Crystal record: AgRu3Si2 (P6/mmm)

AgRu3Si2 was derived from LaRu3Si2 (P6/mmm) by replacing La by Y, then replacing Y by Ag.

We optimised the atoms and lattice with plane-wave PBEsol in GPAW, keeping the symmetry. We then ran SCAN (VASP) on the result. For comparison we relaxed it with the machine-learned potential SevenNet-l3i5.

Computing times, on virtual CPUs of a shared server
Method | k-points | One run
PBEsol (GPAW) | 8×8×10 | 1.7 min on 6 CPUs
SCAN (VASP) | 8×8×10 | not given
SevenNet-l3i5 | n/a | under 1 s on 1 CPU
One run is the wall time to compute the 6-atom cell from scratch, at fixed geometry with those k-points, plus any analysis of its bands, orbitals and charges, which differs between methods.

A machine-learned potential finds that this structure, once disturbed, distorts and gains at least 237 meV per atom. Bulk AgRu3Si2 was computed with parallel spins. At its relaxed geometry under PBEsol, one antiparallel start ends within 15 meV per magnetic atom, so the true order is left open.

The crystal is hexagonal (P6/mmm). Its primitive cell in JSON:
{"lattice_angstrom": [[-2.6827, -4.6465, 0.0], [5.3653, 0.0, 0.0], [0.0, 0.0, 3.6925]], "species": ["Si", "Si", "Ru", "Ru", "Ru", "Ag"], "fractional": [[0.3333, 0.6667, 0.0], [0.6667, 0.3333, 0.0], [0.0, 0.5, 0.5], [0.5, 0.5, 0.5], [0.5, 0.0, 0.5], [0.0, 0.0, 0.0]]}

Formation energy (eV/atom): PBEsol gives 0.156, SevenNet-l3i5 gives −0.021
Spin moment per atom (μB): PBEsol gives 0.32, SCAN gives 0.48
Volume per atom (Å³): PBEsol gives 15.34, SevenNet-l3i5 gives 15.86
Bulk modulus (GPa): SevenNet-l3i5 gives 195

It has no band gap in PBEsol, and the states at the Fermi level are mainly Ru d.

At 0 K, SevenNet-l3i5 finds it unstable, with imaginary vibration at the zone centre (down to 77i cm⁻¹). In PBEsol it is unstable against its elements.